Relaxed structures: CaSiGe

Films of CaSiGe with (11-20) faces were cut to different thicknesses. Each has the bulk's composition, and bare surfaces. The in-plane lattice was held at the bulk's, and all atoms relaxed.

CaSiGe (R3m), relaxed in LDA (SIESTA):
{"group": "R3m", "cell": {"a": 3.853, "c": 15.413}, "sites": [["Ca", "3a", 0, 0, 0.9999], ["Ge", "3a", 0, 0, 0.7992], ["Si", "3a", 0, 0, 0.2009]]}

The (11-20) surface of CaSiGe (R3m), 5.8 Å film, relaxed in r2SCAN (VASP):
9
Lattice="5.7291 0.0079 0 -2.6644 6.2086 0 0 0 16.8842" pbc="T T F"
Ge 1.595 1.793 6.246
Ca -1.298 3.156 6.427
Si 1.693 4.02 7.18
Ca 5.622 0.226 8.442
Si 2.723 1.575 8.442
Ge -0.068 5.127 8.442
Si 1.693 4.02 9.704
Ca -1.298 3.156 10.457
Ge 1.595 1.793 10.639

The (11-20) surface of CaSiGe (R3m), 5.8 Å film, relaxed in PBEsol (GPAW):
9
Lattice="5.6868 0.001 0 -2.6521 6.1801 0 0 0 16.8842" pbc="T T F"
Ge 1.597 1.735 6.223
Ca -1.285 3.155 6.444
Si 1.674 3.976 7.184
Ca 5.556 0.239 8.442
Si 2.709 1.62 8.442
Ge -0.099 5.133 8.442
Si 1.674 3.976 9.7
Ca -1.285 3.155 10.441
Ge 1.597 1.735 10.661

The (11-20) surface of CaSiGe (R3m), 5.8 Å film, relaxed in LDA (SIESTA):
9
Lattice="5.5954 -0.0202 0 -2.6326 6.1346 0 0 0 16.8842" pbc="T T F"
Ge 1.546 1.717 6.236
Ca -1.268 3.112 6.465
Si 1.649 3.962 7.173
Ca 5.466 0.227 8.442
Si 2.663 1.575 8.442
Ge -0.131 5.073 8.442
Si 1.649 3.962 9.711
Ca -1.268 3.112 10.419
Ge 1.546 1.717 10.648

The (11-20) surface of CaSiGe (R3m), 7.8 Å film, relaxed in r2SCAN (VASP):
12
Lattice="5.7291 0.0079 0 -2.6644 6.2086 0 0 0 18.8263" pbc="T T F"
Ge 1.449 1.767 6.29
Ca -1.244 3.161 6.486
Si 1.785 3.917 7.226
Si 2.812 1.442 8.328
Ca 5.64 0.143 8.448
Ge 0.085 5.115 8.46
Ge 1.417 2.011 10.367
Ca 4.308 3.247 10.378
Si 1.479 4.547 10.499
Si 3.117 0.813 11.601
Ca 0.088 0.057 12.34
Ge 0.117 4.871 12.536

The (11-20) surface of CaSiGe (R3m), 7.8 Å film, relaxed in PBEsol (GPAW):
12
Lattice="5.6868 0.001 0 -2.6521 6.1801 0 0 0 18.8263" pbc="T T F"
Ge 1.45 1.73 6.287
Ca -1.223 3.158 6.531
Si 1.783 3.84 7.35
Si 2.802 1.45 8.364
Ca 5.578 0.162 8.466
Ge 0.04 5.112 8.459
Ge 1.366 2.022 10.367
Ca 4.252 3.252 10.36
Si 1.476 4.54 10.462
Si 3.109 0.75 11.477
Ca 0.103 0.068 12.296
Ge 0.124 4.82 12.539

The (11-20) surface of CaSiGe (R3m), 7.8 Å film, relaxed in LDA (SIESTA):
12
Lattice="5.5954 -0.0202 0 -2.6326 6.1346 0 0 0 18.8263" pbc="T T F"
Ge 1.405 1.698 6.303
Ca -1.209 3.128 6.557
Si 1.748 3.813 7.343
Si 2.759 1.431 8.369
Ca 5.491 0.145 8.483
Ge 0.011 5.062 8.459
Ca 4.175 3.212 10.343
Ge 1.327 1.994 10.367
Si 1.442 4.499 10.457
Si 3.065 0.745 11.483
Ca 0.107 0.061 12.269
Ge 0.088 4.765 12.523

The (11-20) surface of CaSiGe (R3m), 9.7 Å film, relaxed in r2SCAN (VASP):
15
Lattice="5.7291 0.0079 0 -2.6644 6.2086 0 0 0 20.7684" pbc="T T F"
Ge 1.496 1.758 6.291
Ca -1.223 3.144 6.522
Si 1.817 3.837 7.369
Ca 5.662 0.12 8.404
Si 2.831 1.43 8.365
Ge 0.059 5.127 8.451
Ge 1.446 1.912 10.384
Ca 4.277 3.257 10.384
Si 1.508 4.418 10.384
Ge 0.059 5.127 12.317
Ca 5.662 0.12 12.364
Si 2.831 1.43 12.404
Si 1.817 3.837 13.399
Ca -1.223 3.144 14.246
Ge 1.496 1.758 14.477

The (11-20) surface of CaSiGe (R3m), 9.7 Å film, relaxed in PBEsol (GPAW):
15
Lattice="5.6868 0.001 0 -2.6521 6.1801 0 0 0 20.7684" pbc="T T F"
Ge 1.505 1.732 6.297
Ca -1.212 3.142 6.569
Si 1.801 3.767 7.518
Ca 5.605 0.13 8.421
Si 2.834 1.428 8.39
Ge 0.011 5.12 8.478
Ge 1.418 1.894 10.384
Ca 4.235 3.243 10.384
Si 1.515 4.404 10.384
Ca 5.605 0.13 12.348
Ge 0.011 5.12 12.29
Si 2.834 1.428 12.378
Si 1.801 3.767 13.25
Ca -1.212 3.142 14.199
Ge 1.505 1.732 14.472

The (11-20) surface of CaSiGe (R3m), 9.7 Å film, relaxed in LDA (SIESTA):
15
Lattice="5.5954 -0.0202 0 -2.6326 6.1346 0 0 0 20.7684" pbc="T T F"
Ge 1.456 1.695 6.314
Ca -1.195 3.115 6.601
Si 1.766 3.741 7.498
Ca 5.517 0.11 8.439
Si 2.786 1.412 8.399
Ge -0.012 5.069 8.488
Ge 1.373 1.867 10.384
Ca 4.16 3.198 10.384
Si 1.483 4.366 10.384
Ca 5.517 0.11 12.329
Ge -0.012 5.069 12.28
Si 2.786 1.412 12.369
Si 1.766 3.741 13.27
Ca -1.195 3.115 14.168
Ge 1.456 1.695 14.455

The (11-20) surface of CaSiGe (R3m), 11.7 Å film, relaxed in r2SCAN (VASP):
18
Lattice="5.7291 0.0079 0 -2.6644 6.2086 0 0 0 22.7106" pbc="T T F"
Ge 1.494 1.746 6.32
Ca -1.207 3.133 6.52
Si 1.833 3.851 7.333
Ca 5.681 0.094 8.407
Si 2.845 1.402 8.363
Ge 0.09 5.109 8.455
Ca 4.304 3.212 10.337
Ge 1.443 1.921 10.367
Si 1.504 4.406 10.377
Si 2.836 1.301 12.334
Ge 0.111 5.025 12.344
Ca 5.636 0.108 12.374
Ge 1.423 2.005 14.256
Ca 4.349 3.198 14.304
Si 1.513 4.507 14.348
Si 3.166 0.747 15.377
Ca 0.126 0.028 16.19
Ge 0.162 4.85 16.391

The (11-20) surface of CaSiGe (R3m), 11.7 Å film, relaxed in PBEsol (GPAW):
18
Lattice="5.6868 0.001 0 -2.6521 6.1801 0 0 0 22.7106" pbc="T T F"
Ge 1.499 1.718 6.319
Ca -1.19 3.131 6.566
Si 1.824 3.786 7.462
Ca 5.623 0.104 8.426
Si 2.839 1.403 8.387
Ge 0.047 5.099 8.478
Ca 4.262 3.195 10.34
Ge 1.417 1.901 10.376
Si 1.504 4.388 10.368
Si 2.83 1.298 12.342
Ge 0.091 4.991 12.335
Ca 5.588 0.105 12.371
Ge 1.373 2.009 14.233
Ca 4.297 3.194 14.284
Si 1.513 4.494 14.323
Si 3.15 0.696 15.249
Ca 0.136 0.041 16.145
Ge 0.173 4.808 16.391

The (11-20) surface of CaSiGe (R3m), 11.7 Å film, relaxed in LDA (SIESTA):
18
Lattice="5.5954 -0.0202 0 -2.6326 6.1346 0 0 0 22.7106" pbc="T T F"
Ge 1.451 1.682 6.343
Ca -1.176 3.102 6.605
Si 1.786 3.757 7.455
Si 2.792 1.385 8.403
Ca 5.535 0.085 8.455
Ge 0.021 5.048 8.495
Ca 4.187 3.151 10.343
Ge 1.374 1.876 10.386
Si 1.475 4.352 10.38
Si 2.792 1.284 12.331
Ge 0.058 4.943 12.324
Ca 5.503 0.083 12.367
Ge 1.337 1.981 14.215
Ca 4.219 3.152 14.255
Si 1.476 4.453 14.307
Si 3.103 0.69 15.255
Ca 0.14 0.035 16.106
Ge 0.135 4.749 16.368
